Relaxed structures: In3AlP2Sb2

In In3AlP2Sb2, every P atom was replaced by N or As. Each began in the structure of In3AlP2Sb2, and the atoms and the lattice relaxed within its symmetry.

In3AlN2Sb2 (Amm2), unstable to distortion according to a learned potential, relaxed in PBEsol (VASP):
{"group": "Amm2", "cell": {"a": 9.147, "b": 7.703, "c": 10.021}, "sites": [["Al", "2a", 0, 0, 0.2391], ["Al", "2b", 0.5, 0, 0.7781], ["In", "2a", 0, 0, 0.7834], ["In", "2b", 0.5, 0, 0.149], ["In", "8f", 0.1826, 0.2237, 0.9916], ["N", "4c", 0.1655, 0, 0.1165], ["N", "4d", 0, 0.215, 0.3571], ["Sb", "4c", 0.2564, 0, 0.6493], ["Sb", "4e", 0.5, 0.2168, 0.4192]]}

In3AlAs2Sb2 (Amm2), relaxed in r2SCAN (VASP):
{"group": "Amm2", "cell": {"a": 8.82, "b": 8.815, "c": 12.423}, "sites": [["Al", "2a", 0, 0, 0.2517], ["Al", "2b", 0.5, 0, 0.7469], ["As", "4c", 0.2304, 0, 0.1304], ["As", "4d", 0, 0.2365, 0.3688], ["In", "2a", 0, 0, 0.7626], ["In", "2b", 0.5, 0, 0.2383], ["In", "8f", 0.2356, 0.2409, 0], ["Sb", "4c", 0.2531, 0, 0.6288], ["Sb", "4e", 0.5, 0.2401, 0.8721]]}

In3AlAs2Sb2 (Amm2), relaxed in PBEsol (VASP):
{"group": "Amm2", "cell": {"a": 8.79, "b": 8.782, "c": 12.388}, "sites": [["Al", "2a", 0, 0, 0.2518], ["Al", "2b", 0.5, 0, 0.7468], ["As", "4c", 0.2313, 0, 0.1303], ["As", "4d", 0, 0.2371, 0.369], ["In", "2a", 0, 0, 0.7627], ["In", "2b", 0.5, 0, 0.2382], ["In", "8f", 0.2358, 0.2407, 0], ["Sb", "4c", 0.2526, 0, 0.6285], ["Sb", "4e", 0.5, 0.2408, 0.8724]]}

In3AlAs2Sb2 (Amm2), held on the lattice of In3AlP2Sb2, relaxed in r2SCAN (VASP):
{"group": "Amm2", "cell": {"a": 8.685, "b": 8.67, "c": 12.185}, "sites": [["Al", "2a", 0, 0, 0.2518], ["Al", "2b", 0.5, 0, 0.7471], ["As", "4c", 0.2301, 0, 0.1307], ["As", "4d", 0, 0.2356, 0.3684], ["In", "2a", 0, 0, 0.7635], ["In", "2b", 0.5, 0, 0.2371], ["In", "8f", 0.2355, 0.2407, 0.9999], ["Sb", "4c", 0.253, 0, 0.629], ["Sb", "4e", 0.5, 0.2409, 0.8723]]}

In3AlAs2Sb2 (Amm2), held on the lattice of In3AlP2Sb2, relaxed in PBEsol (VASP):
{"group": "Amm2", "cell": {"a": 8.652, "b": 8.629, "c": 12.139}, "sites": [["Al", "2a", 0, 0, 0.2516], ["Al", "2b", 0.5, 0, 0.7471], ["As", "4c", 0.2309, 0, 0.1306], ["As", "4d", 0, 0.236, 0.3685], ["In", "2a", 0, 0, 0.7636], ["In", "2b", 0.5, 0, 0.2368], ["In", "8f", 0.2355, 0.2406, 0.9999], ["Sb", "4c", 0.2524, 0, 0.6288], ["Sb", "4e", 0.5, 0.2418, 0.8727]]}
